Computed properties of SrLa2SnO6 (R3)

The starting structure is a calculated one from the Alexandria database (agm004949130).

How was it computed?
Structure relaxed by HSE06 in the program VASP. Relaxed separately: r2SCAN (VASP) and the machine-learned potential MACE-MPA-0.

Computing times, on virtual CPUs of a shared Intel Xeon server
Method | k-points | One run
HSE06 (VASP) | 3×3×3 | 6 min on 12 CPUs
r2SCAN (VASP) | 6×6×6 | 2.5 min on 4 CPUs
mBJ (VASP) | 6×6×6 | 36 min on 1 CPU
DD-PBE0 (VASP) | 3×3×3 | 2.9 min on 8 CPUs
G0W0@r2SCAN (VASP) | 3×3×3 | 24 min on 16 CPUs
QSGW (VASP) | 2×2×2 | 42 min on 8 CPUs
G0W0+BSE (VASP) | 5×5×5 | 18 min on 16 CPUs
MACE-MPA-0 | n/a | under 1 s on 1 CPU
One run is the wall time to compute the 10-atom cell from scratch, at fixed geometry with those k-points, plus any analysis of its bands, orbitals and charges, which differs between methods. One run of DD-PBE0 (VASP) leaves out the run for its permittivity. Semilocal runs correct the energies, forces and stresses of HSE06 (VASP) for a coarse k-mesh, and a single run's time leaves them out. The time of a method with +BSE in its name includes its semilocal bands and screening, but not the run whose gap it borrows.

The HSE06 k-mesh is coarse, which can put its gap about 0.05 eV off.

Where are the atoms?
The crystal is trigonal (R3). Its primitive cell in fractional coordinates:
a, b, c = 6.146, 6.146, 6.146 Å; α, β, γ = 58.29°, 58.29°, 58.29°
O 0.1335 0.6697 0.3911
O 0.6697 0.3911 0.1335
O 0.3911 0.1335 0.6697
O 0.2318 0.5972 0.8344
O 0.5972 0.8344 0.2318
O 0.8344 0.2318 0.5972
Sr 0.9996 0.9996 0.9996
Sn 0.4884 0.4884 0.4884
La 0.7727 0.7727 0.7727
La 0.2708 0.2708 0.2708

What does the calculation predict?
Band gap (eV): HSE06 gives 5.10, r2SCAN gives 4.13
Formation energy (eV/atom): HSE06 gives −2.889, r2SCAN gives −3.061, MACE-MPA-0 gives −2.941
Volume per atom (Å³): HSE06 gives 15.78, r2SCAN gives 15.78, MACE-MPA-0 gives 16.29
Bulk modulus (GPa): MACE-MPA-0 gives 101
Harmonic-mean electron mass (m_e): HSE06 gives 0.499, r2SCAN gives 0.558
Harmonic-mean hole mass (m_e): r2SCAN gives 1.67

In HSE06 the gap is indirect; the conduction edge is mainly Sn s, O s and O p. QSGW tends to overestimate gaps. The self-consistent QSGW in the program VASP gives a band gap of 6.29 eV.

What is known of its stability?
At 0 K, MACE-MPA-0 finds no imaginary vibration in a supercell of 80 atoms.